Crystal record: Ni2CuZn5 (I4/mmm)

The starting structure is a calculated one from the Alexandria database (agm005881385).

r2SCAN: meta-GGA DFT (our DFT code), gave the structure
HSE06: hybrid DFT (our DFT code), relaxed for itself
PBEsol: plane-wave DFT (our DFT code), relaxed for itself

Computing times, on virtual CPUs of a shared AMD EPYC server
Method | k-points | One run
r2SCAN (our DFT code) | 10×10×10 | 84 s on 1 CPU
PBEsol (our DFT code) | 10×10×10 | 45 s on 1 CPU
r2SCAN+rVV10 (our DFT code) | 10×10×10 | 44 s on 1 CPU
HSE06 (our DFT code) | 8×8×8 | 49 s on 8 CPUs
One run is the wall time to compute the 8-atom cell from scratch, at fixed geometry with those k-points, plus any analysis of its bands, orbitals and charges, which differs between methods.

The properties listed below are for a state with no moment on Ni. The resistivity is only the part that phonons cause in a perfect, ordered crystal, by the Boltzmann equation with harmonic phonons and no thermal expansion. In tests, half of 74 compounds measured 1.1 to 2 times r2SCAN's value, or 1.2 to 2.1 times PBEsol's, in part from their defects. A quarter measured more, carbides often several times as much, and a few about a third less than was computed. The mean over directions is the inverse of the mean conductivity, and is near a polycrystal's value. HSE06 tends to make a metal's bands too wide and its moments too large, so a GGA is often nearer to measurement.

Property | Method and value
Formation energy (eV/atom) | r2SCAN gives −0.156, HSE06 gives −0.161, PBEsol gives −0.169
Volume per atom (Å³) | r2SCAN gives 12.28, HSE06 gives 12.71, PBEsol gives 12.15
Resistivity from phonons at 300 K (mean over directions), in μΩ cm | r2SCAN gives 6.73, PBEsol gives 6.58
Bulk modulus (GPa) | PBEsol gives 145

It has no band gap in r2SCAN, and the states at the Fermi level are mainly Ni d and Zn p. It has none in HSE06 either. PBEsol in the program GPAW has no result, as it didn't converge within the allowed steps.

At 0 K, r2SCAN finds no imaginary vibration in a supercell of 64 atoms.

{"space_group": "I4/mmm (No. 139)", "abc_angstrom": [5.276, 5.276, 7.059], "angles": [90, 90, 90], "sites": [["Ni", "4c", 0, 0.5, 0], ["Cu", "2a", 0, 0, 0], ["Zn", "2b", 0, 0, 0.5], ["Zn", "8f", 0.25, 0.25, 0.25]]}